Relaxed structures: SrFI

Sheets with different numbers of (001) layers were taken from layered SrFI, stacked as in the bulk. Indices refer to the conventional cell of the ordered crystal (P4/nmm). Each sheet stands free in vacuum, and its atoms and in-plane lattice relaxed.

SrFI (P4/nmm), relaxed in PBE+D3(BJ):
{"group": "P4/nmm", "origin": 2, "cell": {"a": 4.243, "c": 8.751}, "sites": [["F", "2a", 0.25, 0.75, 0], ["I", "2c", 0.25, 0.25, 0.3375], ["Sr", "2c", 0.25, 0.25, 0.8456]]}

A sheet of SrFI (P4/nmm), 1 layer, relaxed in PBE+D3(BJ):
6
Lattice="4.2071 0 0 0 4.2071 0 0 0 18.908" pbc="T T F"
I 2.104 0 6.416
Sr 0 2.104 8.086
F 0 0 9.454
F 2.104 2.104 9.454
Sr 2.104 0 10.822
I 0 2.104 12.492

A sheet of SrFI (P4/nmm), 2 layers, relaxed in PBE+D3(BJ):
12
Lattice="4.2193 0 0 0 4.2193 0 0 0 27.6637" pbc="T T F"
I 2.11 0 6.357
Sr 0 2.11 8.021
F 0 0 9.382
F 2.11 2.11 9.382
Sr 2.11 0 10.746
I 0 2.11 12.372
I 2.11 0 15.292
Sr 0 2.11 16.918
F 0 0 18.281
F 2.11 2.11 18.281
Sr 2.11 0 19.642
I 0 2.11 21.306
